Relaxed structures: MgSiO3

A uniaxial stress strained MgSiO3 along [0001]. Positive strain is tensile. Indices refer to the conventional cell of the ordered crystal (R3c). The atoms and the rest of the lattice relaxed, so that the only stress is the imposed one.

MgSiO3 (R3c), -3% uniaxial strain along [0001], relaxed in PBE (VASP):
{"group": "R3c", "cell": {"a": 4.904, "c": 12.191}, "sites": [["Mg", "6a", 0, 0, 0.3728], ["O", "18b", 0.0071, 0.4038, 0.4092], ["Si", "6a", 0, 0, 0.1495]]}

MgSiO3 (R3c), -1.5% uniaxial strain along [0001], relaxed in PBE (VASP):
{"group": "R3c", "cell": {"a": 4.89, "c": 12.38}, "sites": [["Mg", "6a", 0, 0, 0.1297], ["O", "18b", 0.0696, 0.3406, 0.9233], ["Si", "6a", 0, 0, 0.3504]]}

MgSiO3 (R3c), +1.5% uniaxial strain along [0001], relaxed in PBE (VASP):
{"group": "R3c", "cell": {"a": 4.866, "c": 12.757}, "sites": [["Mg", "6a", 0, 0, 0.3662], ["O", "18b", 0.0073, 0.4007, 0.4115], ["Si", "6a", 0, 0, 0.1493]]}

MgSiO3 (R3c), +3% uniaxial strain along [0001], relaxed in PBE (VASP):
{"group": "R3c", "cell": {"a": 4.856, "c": 12.945}, "sites": [["Mg", "6a", 0, 0, 0.1356], ["O", "18b", 0.0661, 0.3405, 0.9212], ["Si", "6a", 0, 0, 0.351]]}

MgSiO3 (R3c), +3% uniaxial strain along [0001], other dimensions held, relaxed in PBE (VASP):
{"group": "R3c", "cell": {"a": 4.877, "c": 12.945}, "sites": [["Mg", "6a", 0, 0, 0.1354], ["O", "18b", 0.0664, 0.3404, 0.9211], ["Si", "6a", 0, 0, 0.3513]]}
